Relaxed structures: Ge3Si3C2

In Ge3Si3C2, every Ge atom was replaced by Sn or Pb. Each began in the structure of Ge3Si3C2, and the atoms and the lattice relaxed within its symmetry.

Ge3Si3C2 (P3m1), relaxed in PBEsol (VASP):
{"group": "P3m1", "cell": {"a": 3.351, "c": 12.398}, "sites": [["C", "1a", 0, 0, 0.4005], ["C", "1a", 0, 0, 0.9045], ["Ge", "1a", 0, 0, 0.0685], ["Ge", "1a", 0, 0, 0.5635], ["Ge", "1c", "2/3", "1/3", 0.672], ["Si", "1b", "1/3", "2/3", 0.1697], ["Si", "1b", "1/3", "2/3", 0.3577], ["Si", "1c", "2/3", "1/3", 0.8636]]}

Sn3Si3C2 (P3m1), held on the lattice of Ge3Si3C2, relaxed in PBEsol (VASP):
{"group": "P3m1", "cell": {"a": 3.352, "c": 12.395}, "sites": [["C", "1a", 0, 0, 0.3671], ["C", "1a", 0, 0, 0.8934], ["Si", "1b", "1/3", "2/3", 0.1825], ["Si", "1b", "1/3", "2/3", 0.3582], ["Si", "1c", "2/3", "1/3", 0.8939], ["Sn", "1a", 0, 0, 0.0669], ["Sn", "1a", 0, 0, 0.5397], ["Sn", "1c", "2/3", "1/3", 0.6983]]}
